Relaxed structures: In4GaN5

One point defect at a time was put into In4GaN5: N vacancy (site 1 of 5); N vacancy (site 3 of 5); F interstitial. The perfect cell has 30 atoms. Its lattice was held, and the atoms relaxed.

In4GaN5 (R3m), relaxed in r2SCAN+D3(BJ):
{"group": "R3m", "cell": {"a": 3.453, "c": 42.491}, "sites": [["Ga", "3a", 0, 0, 0.6008], ["In", "3a", 0, 0, 0.2031], ["In", "3a", 0, 0, 0.3991], ["In", "3a", 0, 0, 0.801], ["In", "3a", 0, 0, 0.9971], ["N", "3a", 0, 0, 0.0476], ["N", "3a", 0, 0, 0.2542], ["N", "3a", 0, 0, 0.4496], ["N", "3a", 0, 0, 0.6459], ["N", "3a", 0, 0, 0.8516]]}

A neutral N vacancy (site 1 of 5) in In4GaN5 (R3m), 30-atom cell, spin-polarized, relaxed in r2SCAN:
29
Lattice="-5.1963 -3.0001 0 -5.1963 3.0001 0 1.7321 -1 -14.2025" pbc="T T T"
In -5.197 -1 -14.092
In -1.734 -0.999 -14.12
In -3.465 2.001 -14.092
N -3.456 -1.994 -13.341
N -5.207 1.006 -13.342
N -1.733 0.989 -13.341
Ga -3.458 -1.996 -11.398
Ga -5.203 1.004 -11.399
Ga -1.733 0.993 -11.398
N -5.194 -2.998 -10.842
N -6.929 -0.003 -10.842
N -3.468 0.002 -10.839
In -5.195 -3 -8.651
In -6.928 -0.001 -8.651
In -3.465 0 -8.645
N -8.66 -0.998 -7.87
N -5.198 -1.001 -7.87
N -1.729 -1.002 -7.872
In -8.659 -0.995 -5.712
In -5.2 -1.004 -5.712
In -1.726 -1.004 -5.714
N -3.462 -1.99 -4.93
N -5.185 0.994 -4.929
N -1.74 0.993 -4.93
In -3.464 -1.913 -2.776
In -5.121 0.956 -2.775
In -1.808 0.956 -2.776
N -6.928 -0.001 -2.051
N 0.001 0 -2.051

A neutral N vacancy (site 1 of 5) in In4GaN5 (R3m), 30-atom cell, spin-polarized, relaxed in PBEsol:
29
Lattice="-5.1856 -2.9939 0 -5.1856 2.9939 0 1.7285 -0.998 -14.1719" pbc="T T T"
In -5.187 -0.998 -14.065
In -1.73 -0.997 -14.101
In -3.458 1.997 -14.065
N -3.448 -1.989 -13.317
N -5.197 1.005 -13.317
N -1.73 0.986 -13.317
Ga -3.45 -1.991 -11.372
Ga -5.193 1.002 -11.372
Ga -1.73 0.99 -11.372
N -5.183 -2.992 -10.818
N -6.915 -0.004 -10.818
N -3.461 0.002 -10.814
In -5.184 -2.993 -8.631
In -6.914 -0.002 -8.631
In -3.458 0.001 -8.625
N -8.643 -0.995 -7.851
N -5.188 -1 -7.851
N -1.726 -1 -7.854
In -8.641 -0.993 -5.698
In -5.189 -1.002 -5.698
In -1.722 -1.002 -5.7
N -3.455 -1.985 -4.918
N -5.174 0.991 -4.917
N -1.738 0.991 -4.918
In -3.457 -1.905 -2.768
In -5.107 0.952 -2.767
In -1.807 0.952 -2.768
N -6.914 0 -2.049
N 0 0 -2.049

A neutral N vacancy (site 1 of 5) in In4GaN5 (R3m), 30-atom cell, spin-polarized, relaxed in r2SCAN+D3(BJ):
29
Lattice="-5.1797 -2.9905 0 -5.1797 2.9905 0 1.7266 -0.9968 -14.1635" pbc="T T T"
In -5.181 -0.996 -14.053
In -1.728 -0.996 -14.097
In -3.454 1.995 -14.053
N -3.442 -1.986 -13.306
N -5.193 1.005 -13.307
N -1.728 0.984 -13.306
Ga -3.446 -1.988 -11.368
Ga -5.188 1.002 -11.369
Ga -1.728 0.988 -11.368
N -5.177 -2.988 -10.815
N -6.907 -0.004 -10.815
N -3.458 0.003 -10.811
In -5.178 -2.99 -8.629
In -6.906 -0.002 -8.629
In -3.454 0.001 -8.623
N -8.633 -0.994 -7.847
N -5.182 -0.998 -7.847
N -1.724 -0.999 -7.85
In -8.631 -0.991 -5.695
In -5.184 -1.001 -5.695
In -1.719 -1.001 -5.697
N -3.451 -1.982 -4.912
N -5.168 0.99 -4.911
N -1.735 0.989 -4.912
In -3.453 -1.9 -2.764
In -5.098 0.95 -2.763
In -1.808 0.949 -2.764
N -6.906 0 -2.046
N 0 0 -2.046

A neutral N vacancy (site 3 of 5) in In4GaN5 (R3m), 30-atom cell, spin-polarized, relaxed in r2SCAN:
29
Lattice="-5.1963 -3.0001 0 -5.1963 3.0001 0 1.7321 -1 -14.2025" pbc="T T T"
In -5.196 -1 -14.078
In -1.732 -1 -14.078
In -3.465 2 -14.071
N -3.464 -1.996 -13.307
N -5.2 0.998 -13.307
N -1.729 0.998 -13.308
Ga -3.465 -2.002 -11.382
Ga -5.195 1.001 -11.382
Ga -1.734 1.001 -11.383
N -6.938 -0.006 -10.813
N -3.464 0.011 -10.813
N 0.009 -0.005 -10.814
In -7.012 -0.049 -8.633
In 0.083 -0.048 -8.633
In -3.463 0.097 -8.633
N -5.195 -1 -7.909
N -1.732 -1.001 -7.909
In -5.196 -1 -5.744
In -1.732 -1 -5.744
In -3.464 2 -5.731
N -3.464 -2.007 -4.979
N -5.19 1.004 -4.979
N -1.738 1.003 -4.978
In -3.465 -2.002 -2.802
In -5.195 1.002 -2.802
In -1.733 1 -2.801
N -6.927 0.001 -2.036
N -3.464 -0.002 -2.036
N -0.001 0.001 -2.031

A neutral N vacancy (site 3 of 5) in In4GaN5 (R3m), 30-atom cell, spin-polarized, relaxed in PBEsol:
29
Lattice="-5.1856 -2.9939 0 -5.1856 2.9939 0 1.7285 -0.998 -14.1719" pbc="T T T"
In -5.185 -0.998 -14.05
In -1.728 -0.999 -14.05
In -3.458 1.996 -14.043
N -3.457 -1.992 -13.28
N -5.189 0.996 -13.28
N -1.725 0.996 -13.281
Ga -3.457 -1.999 -11.35
Ga -5.183 0.999 -11.35
Ga -1.73 0.999 -11.351
N -6.924 -0.007 -10.787
N -3.456 0.012 -10.787
N 0.011 -0.006 -10.787
In -7 -0.05 -8.608
In 0.086 -0.05 -8.607
In -3.457 0.1 -8.608
N -5.185 -0.998 -7.89
N -1.729 -0.998 -7.89
In -5.186 -0.998 -5.733
In -1.729 -0.998 -5.733
In -3.458 1.996 -5.737
N -3.458 -2.005 -4.969
N -5.178 1.003 -4.969
N -1.737 1.003 -4.969
In -3.458 -2 -2.8
In -5.183 1.001 -2.8
In -1.731 0.999 -2.8
N -6.912 0.001 -2.034
N -3.457 -0.003 -2.034
N -0.003 0.002 -2.029

A neutral N vacancy (site 3 of 5) in In4GaN5 (R3m), 30-atom cell, spin-polarized, relaxed in r2SCAN+D3(BJ):
29
Lattice="-5.1797 -2.9905 0 -5.1797 2.9905 0 1.7266 -0.9968 -14.1635" pbc="T T T"
In -5.179 -0.996 -14.04
In -1.727 -0.997 -14.04
In -3.454 1.994 -14.032
N -3.453 -1.99 -13.268
N -5.183 0.995 -13.268
N -1.723 0.995 -13.269
Ga -3.453 -1.995 -11.347
Ga -5.179 0.998 -11.347
Ga -1.728 0.997 -11.347
N -6.916 -0.006 -10.781
N -3.453 0.012 -10.781
N 0.01 -0.006 -10.781
In -6.995 -0.052 -8.605
In 0.089 -0.051 -8.605
In -3.452 0.103 -8.605
N -5.179 -0.996 -7.888
N -1.727 -0.998 -7.888
In -5.18 -0.997 -5.729
In -1.727 -0.997 -5.729
In -3.453 1.994 -5.735
N -3.453 -2.004 -4.967
N -5.171 1.002 -4.967
N -1.735 1.002 -4.967
In -3.454 -1.997 -2.797
In -5.177 0.999 -2.797
In -1.728 0.998 -2.797
N -6.904 0.001 -2.03
N -3.453 -0.002 -2.03
N -0.002 0.001 -2.025

A neutral F interstitial in In4GaN5 (R3m), 30-atom cell, spin-polarized, relaxed in r2SCAN:
31
Lattice="-5.1963 -3.0001 0 -5.1963 3.0001 0 1.7321 -1 -14.2025" pbc="T T T"
In -5.28 -0.952 -14.172
In -3.528 -3.949 -14.112
In -1.808 -0.97 -14.112
N -5.26 1.038 -13.393
N -1.797 1.036 -13.393
N -3.551 -1.95 -13.303
Ga -4 -1.691 -11.478
Ga -1.785 0.906 -11.47
Ga -5.141 1.093 -11.47
N -0.179 -0.048 -10.881
N -3.512 0.179 -10.881
N -6.281 -0.374 -10.752
F -3.049 -2.24 -9.972
In -5.012 -3.097 -8.683
In -3.288 -0.111 -8.683
In -6.719 -0.121 -8.585
N -4.984 -1.123 -7.857
N -1.544 -1.087 -7.889
N -3.295 1.881 -7.889
In -1.625 -1.052 -5.753
In -3.366 1.933 -5.753
In -5.085 -1.064 -5.726
N -3.353 -2.064 -4.976
N -5.099 0.944 -4.969
N -1.635 0.943 -4.969
In -3.446 -2.011 -2.844
In -5.171 0.998 -2.833
In -1.718 0.979 -2.833
N -5.177 -2.999 -2.052
N -6.907 -0.012 -2.086
N -3.456 -0.017 -2.052

A neutral F interstitial in In4GaN5 (R3m), 30-atom cell, spin-polarized, relaxed in PBEsol:
31
Lattice="-5.1856 -2.9939 0 -5.1856 2.9939 0 1.7285 -0.998 -14.1719" pbc="T T T"
In -3.536 -3.928 -14.075
In -1.823 -0.961 -14.075
In -5.284 -0.941 -14.147
N -6.992 -1.95 -13.366
N -5.264 1.042 -13.366
N -3.567 -1.932 -13.272
Ga -4.038 -1.66 -11.444
Ga -1.78 0.912 -11.44
Ga -5.137 1.085 -11.44
N -0.187 -0.063 -10.845
N -3.496 0.193 -10.845
N -6.209 -0.407 -10.728
F -3.019 -2.249 -9.984
In -4.991 -3.099 -8.667
In -3.269 -0.116 -8.667
In -6.683 -0.133 -8.586
N -1.532 -1.098 -7.874
N -3.272 1.876 -7.874
N -4.956 -1.131 -7.833
In -5.072 -1.063 -5.71
In -1.619 -1.054 -5.745
In -3.354 1.929 -5.745
N -3.343 -2.062 -4.964
N -5.084 0.943 -4.959
N -1.63 0.937 -4.959
In -3.447 -2.002 -2.835
In -5.165 1.002 -2.824
In -1.721 0.978 -2.824
N -6.899 -0.009 -2.089
N -5.173 -2.988 -2.045
N -3.456 -0.014 -2.045

A neutral F interstitial in In4GaN5 (R3m), 30-atom cell, spin-polarized, relaxed in r2SCAN+D3(BJ):
31
Lattice="-5.1797 -2.9905 0 -5.1797 2.9905 0 1.7266 -0.9968 -14.1635" pbc="T T T"
In -3.52 -3.935 -14.074
In -1.805 -0.966 -14.074
In -5.265 -0.947 -14.134
N -5.246 1.036 -13.356
N -1.793 1.035 -13.356
N -3.541 -1.943 -13.265
Ga -3.991 -1.683 -11.446
Ga -1.784 0.907 -11.438
Ga -5.13 1.092 -11.438
N -0.182 -0.046 -10.851
N -3.504 0.18 -10.851
N -6.263 -0.372 -10.722
F -3.036 -2.234 -9.946
In -4.993 -3.09 -8.661
In -3.274 -0.112 -8.661
In -6.692 -0.124 -8.56
N -1.536 -1.085 -7.868
N -3.281 1.873 -7.868
N -4.962 -1.122 -7.834
In -5.067 -1.062 -5.71
In -1.619 -1.049 -5.739
In -3.354 1.926 -5.739
N -3.34 -2.059 -4.962
N -5.081 0.941 -4.955
N -1.628 0.939 -4.955
In -3.435 -2.004 -2.836
In -5.154 0.996 -2.826
In -1.713 0.975 -2.826
N -6.885 -0.012 -2.081
N -5.161 -2.989 -2.046
N -3.445 -0.017 -2.046
